Relaxed structures: TiHf2TaSi4

A uniaxial stress strained TiHf2TaSi4 along [100]. Positive strain is tensile. Indices refer to the conventional cell of the ordered crystal (Pmmm). The atoms and the rest of the lattice relaxed, so that the only stress is the imposed one.

TiHf2TaSi4 (Pmmm), unstable to distortion according to a learned potential, relaxed in r2SCAN (VASP):
{"group": "Pmmm", "cell": {"a": 3.721, "b": 4.623, "c": 7.537}, "sites": [["Hf", "1d", 0.5, 0, 0.5], ["Hf", "1g", 0, 0.5, 0.5], ["Si", "2q", 0, 0, 0.2424], ["Si", "2t", 0.5, 0.5, 0.2378], ["Ta", "1b", 0.5, 0, 0], ["Ti", "1e", 0, 0.5, 0]]}

TiHf2TaSi4 (Pmmm), -1.5% uniaxial strain along [100], relaxed in r2SCAN (VASP):
{"group": "Pmmm", "cell": {"a": 3.665, "b": 4.623, "c": 7.607}, "sites": [["Hf", "1d", 0.5, 0, 0.5], ["Hf", "1g", 0, 0.5, 0.5], ["Si", "2q", 0, 0, 0.2425], ["Si", "2t", 0.5, 0.5, 0.2379], ["Ta", "1b", 0.5, 0, 0], ["Ti", "1e", 0, 0.5, 0]]}

TiHf2TaSi4 (Pmmm), -1.5% uniaxial strain along [100], relaxed in PBEsol (VASP):
{"group": "Pmmm", "cell": {"a": 3.649, "b": 4.547, "c": 7.616}, "sites": [["Hf", "1d", 0.5, 0, 0.5], ["Hf", "1g", 0, 0.5, 0.5], ["Si", "2q", 0, 0, 0.2423], ["Si", "2t", 0.5, 0.5, 0.2372], ["Ta", "1b", 0.5, 0, 0], ["Ti", "1e", 0, 0.5, 0]]}

TiHf2TaSi4 (Pmmm), -0.75% uniaxial strain along [100], relaxed in r2SCAN (VASP):
{"group": "Pmmm", "cell": {"a": 3.693, "b": 4.622, "c": 7.573}, "sites": [["Hf", "1d", 0.5, 0, 0.5], ["Hf", "1g", 0, 0.5, 0.5], ["Si", "2q", 0, 0, 0.2425], ["Si", "2t", 0.5, 0.5, 0.2378], ["Ta", "1b", 0.5, 0, 0], ["Ti", "1e", 0, 0.5, 0]]}

TiHf2TaSi4 (Pmmm), -0.75% uniaxial strain along [100], relaxed in PBEsol (VASP):
{"group": "Pmmm", "cell": {"a": 3.676, "b": 4.543, "c": 7.584}, "sites": [["Hf", "1d", 0.5, 0, 0.5], ["Hf", "1g", 0, 0.5, 0.5], ["Si", "2q", 0, 0, 0.2423], ["Si", "2t", 0.5, 0.5, 0.2371], ["Ta", "1b", 0.5, 0, 0], ["Ti", "1e", 0, 0.5, 0]]}

TiHf2TaSi4 (Pmmm), +0.75% uniaxial strain along [100], relaxed in r2SCAN (VASP):
{"group": "Pmmm", "cell": {"a": 3.749, "b": 4.626, "c": 7.499}, "sites": [["Hf", "1d", 0.5, 0, 0.5], ["Hf", "1g", 0, 0.5, 0.5], ["Si", "2q", 0, 0, 0.2424], ["Si", "2t", 0.5, 0.5, 0.2377], ["Ta", "1b", 0.5, 0, 0], ["Ti", "1e", 0, 0.5, 0]]}

TiHf2TaSi4 (Pmmm), +0.75% uniaxial strain along [100], relaxed in PBEsol (VASP):
{"group": "Pmmm", "cell": {"a": 3.732, "b": 4.531, "c": 7.526}, "sites": [["Hf", "1d", 0.5, 0, 0.5], ["Hf", "1g", 0, 0.5, 0.5], ["Si", "2q", 0, 0, 0.2423], ["Si", "2t", 0.5, 0.5, 0.237], ["Ta", "1b", 0.5, 0, 0], ["Ti", "1e", 0, 0.5, 0]]}

TiHf2TaSi4 (Pmmm), +1.5% uniaxial strain along [100], relaxed in r2SCAN (VASP):
{"group": "Pmmm", "cell": {"a": 3.777, "b": 4.628, "c": 7.464}, "sites": [["Hf", "1d", 0.5, 0, 0.5], ["Hf", "1g", 0, 0.5, 0.5], ["Si", "2q", 0, 0, 0.2423], ["Si", "2t", 0.5, 0.5, 0.2377], ["Ta", "1b", 0.5, 0, 0], ["Ti", "1e", 0, 0.5, 0]]}

TiHf2TaSi4 (Pmmm), +1.5% uniaxial strain along [100], relaxed in PBEsol (VASP):
{"group": "Pmmm", "cell": {"a": 3.76, "b": 4.525, "c": 7.497}, "sites": [["Hf", "1d", 0.5, 0, 0.5], ["Hf", "1g", 0, 0.5, 0.5], ["Si", "2q", 0, 0, 0.2422], ["Si", "2t", 0.5, 0.5, 0.2369], ["Ta", "1b", 0.5, 0, 0], ["Ti", "1e", 0, 0.5, 0]]}

TiHf2TaSi4 (Pmmm), +1.5% uniaxial strain along [100], other dimensions held, relaxed in r2SCAN (VASP):
{"group": "Pmmm", "cell": {"a": 3.777, "b": 4.624, "c": 7.535}, "sites": [["Hf", "1d", 0.5, 0, 0.5], ["Hf", "1g", 0, 0.5, 0.5], ["Si", "2q", 0, 0, 0.2422], ["Si", "2t", 0.5, 0.5, 0.2377], ["Ta", "1b", 0.5, 0, 0], ["Ti", "1e", 0, 0.5, 0]]}

TiHf2TaSi4 (Pmmm), +1.5% uniaxial strain along [100], other dimensions held, relaxed in PBEsol (VASP):
{"group": "Pmmm", "cell": {"a": 3.76, "b": 4.537, "c": 7.555}, "sites": [["Hf", "1d", 0.5, 0, 0.5], ["Hf", "1g", 0, 0.5, 0.5], ["Si", "2q", 0, 0, 0.2421], ["Si", "2t", 0.5, 0.5, 0.237], ["Ta", "1b", 0.5, 0, 0], ["Ti", "1e", 0, 0.5, 0]]}
